Cu2Sn3Pb (Pn-3m)

Cu2Sn3Pb was derived from CuSn2 (R-3m) by replacing 25% of the Sn by Pb in an ordered pattern.

Structure relaxed by r2SCAN in a DFT program. Relaxed separately: PBEsol and the machine-learned potential PET-OMat-S.

Computing times, on virtual CPUs of a shared AMD EPYC server
Method | k-points | One run
r2SCAN | 5×5×5 | 39 s on 1 CPU
PBEsol | 5×5×5 | 25 s on 1 CPU
r2SCAN+SOC | 5×5×5 | 54 s on 2 CPUs
HISS | 5×5×5 | 81 s on 8 CPUs
PET-OMat-S | n/a | 1.4 s on 1 CPU
One run is the wall time to compute the 12-atom cell from scratch, at fixed geometry with those k-points, plus any analysis of its bands, orbitals and charges, which differs between methods.

r2SCAN: This metal's shear constants change too much with the k-mesh or smearing to give. The density of states is a broadened average over interpolated bands, and can be 20% or more from the value at the Fermi level itself.

The crystal is cubic (Pn-3m). Its primitive cell in POSCAR format:
Cu2Sn3Pb
1.0
-4.595 -2.6529 3.7518
-4.595 2.6529 -3.7518
0 -5.3059 -3.7518
Cu Sn Pb
4 6 2
Direct
0 0 0
0 0.5 0.5
0.5 0 0.5
0.5 0.5 0
0.25 0.75 0.75
0.25 0.25 0.25
0.75 0.25 0.75
0.75 0.25 0.25
0.75 0.75 0.75
0.25 0.75 0.25
0.75 0.75 0.25
0.25 0.25 0.75

Property | r2SCAN | PBEsol | PET-OMat-S
Formation energy (eV/atom) | 0.132 | 0.060 | 0.044
Volume per atom (Å³) | 22.87 | 22.44 | 23.49
Bulk modulus (GPa) | 69 | 71 | 59
Density of states within 0.4 eV of E_F (states/eV per atom) | 0.51 | 0.53 | n/a

It has no band gap in r2SCAN. It has none in HISS either. With 7×7×7 k-points in place of 5×5×5, r2SCAN gives a density of states within 0.4 eV of E_F of 0.39 states/eV per atom.

At 0 K, PBEsol finds no imaginary vibration at the zone centre. In r2SCAN it is unstable against its elements.